Relaxed structures: Mo4Cr5

Films of Mo4Cr5 with (110) faces were cut to different thicknesses. Each has the bulk's composition, and bare surfaces. The in-plane lattice was held at the bulk's, and all atoms relaxed.

The (110) surface of Mo4Cr5 (I4/mmm), 6.3 Å film, relaxed in r2SCAN:
9
Lattice="2.9997 0 0 -1.4998 6.3335 0 0 0 17.1095" pbc="T T F"
Mo 1.5 2.059 6.503
Mo 0 4.274 6.503
Cr 0 0 6.73
Cr 1.5 0 8.555
Cr 0 2.135 8.555
Cr 1.5 4.198 8.555
Cr 0 0 10.379
Mo 1.5 2.059 10.606
Mo 0 4.274 10.606

The (110) surface of Mo4Cr5 (I4/mmm), 6.3 Å film, relaxed in PBEsol:
9
Lattice="2.9825 0 0 -1.4912 6.294 0 0 0 17.1095" pbc="T T F"
Mo 1.491 2.053 6.515
Mo 0 4.241 6.515
Cr 0 0 6.748
Cr 1.491 0 8.555
Cr 0 2.122 8.555
Cr 1.491 4.172 8.555
Cr 0 0 10.362
Mo 1.491 2.053 10.595
Mo 0 4.241 10.595

The (110) surface of Mo4Cr5 (I4/mmm), 12.6 Å film, relaxed in r2SCAN:
18
Lattice="2.9997 0 0 -1.4998 6.3335 0 0 0 23.4036" pbc="T T F"
Mo 1.5 2.048 6.495
Mo 0 4.285 6.495
Cr 0 0 6.725
Cr 1.5 0 8.547
Cr 0 2.111 8.506
Cr 1.5 4.222 8.506
Cr 0 0 10.611
Mo 1.5 2.05 10.584
Mo 0 4.283 10.584
Cr 1.5 0 12.793
Mo 0 2.05 12.819
Mo 1.5 4.283 12.819
Cr 0 0 14.857
Cr 1.5 2.111 14.898
Cr 0 4.222 14.898
Cr 1.5 0 16.678
Mo 0 2.048 16.908
Mo 1.5 4.285 16.908

The (110) surface of Mo4Cr5 (I4/mmm), 12.6 Å film, relaxed in PBEsol:
18
Lattice="2.9825 0 0 -1.4912 6.294 0 0 0 23.4036" pbc="T T F"
Mo 1.491 2.044 6.527
Mo 0 4.25 6.527
Cr 0 0 6.761
Cr 0 2.099 8.526
Cr 1.491 4.195 8.526
Cr 1.491 0 8.565
Cr 0 0 10.613
Mo 1.491 2.039 10.593
Mo 0 4.255 10.593
Cr 1.491 0 12.79
Mo 0 2.039 12.811
Mo 1.491 4.255 12.811
Cr 0 0 14.839
Cr 1.491 2.099 14.878
Cr 0 4.195 14.878
Cr 1.491 0 16.642
Mo 0 2.044 16.877
Mo 1.491 4.25 16.877

The (110) surface of Mo4Cr5 (I4/mmm), 18.9 Å film, relaxed in r2SCAN:
27
Lattice="2.9997 0 0 -1.4998 6.3335 0 0 0 29.6977" pbc="T T F"
Mo 1.5 2.05 6.473
Mo 0 4.283 6.473
Cr 0 0 6.715
Cr 1.5 0 8.53
Cr 0 2.115 8.488
Cr 1.5 4.219 8.488
Cr 0 0 10.592
Mo 1.5 2.05 10.566
Mo 0 4.283 10.566
Cr 1.5 0 12.777
Mo 0 2.05 12.802
Mo 1.5 4.284 12.802
Cr 0 0 14.849
Cr 1.5 2.067 14.849
Cr 0 4.266 14.849
Cr 1.5 0 16.921
Mo 0 2.05 16.895
Mo 1.5 4.284 16.895
Cr 0 0 19.106
Mo 1.5 2.05 19.132
Mo 0 4.283 19.132
Cr 1.5 0 21.167
Cr 0 2.115 21.21
Cr 1.5 4.219 21.21
Cr 0 0 22.983
Mo 1.5 2.05 23.224
Mo 0 4.283 23.224

The (110) surface of Mo4Cr5 (I4/mmm), 18.9 Å film, relaxed in PBEsol:
27
Lattice="2.9825 0 0 -1.4912 6.294 0 0 0 29.6977" pbc="T T F"
Mo 1.491 2.046 6.523
Mo 0 4.248 6.523
Cr 0 0 6.773
Cr 0 2.103 8.528
Cr 1.491 4.191 8.528
Cr 1.491 0 8.568
Cr 0 0 10.617
Mo 1.491 2.038 10.594
Mo 0 4.256 10.594
Cr 1.491 0 12.79
Mo 0 2.038 12.813
Mo 1.491 4.256 12.813
Cr 0 0 14.849
Cr 1.491 2.053 14.849
Cr 0 4.241 14.849
Cr 1.491 0 16.907
Mo 0 2.038 16.884
Mo 1.491 4.256 16.884
Cr 0 0 19.081
Mo 1.491 2.038 19.103
Mo 0 4.256 19.103
Cr 1.491 0 21.129
Cr 0 2.103 21.17
Cr 1.491 4.191 21.17
Cr 0 0 22.924
Mo 1.491 2.046 23.175
Mo 0 4.248 23.175
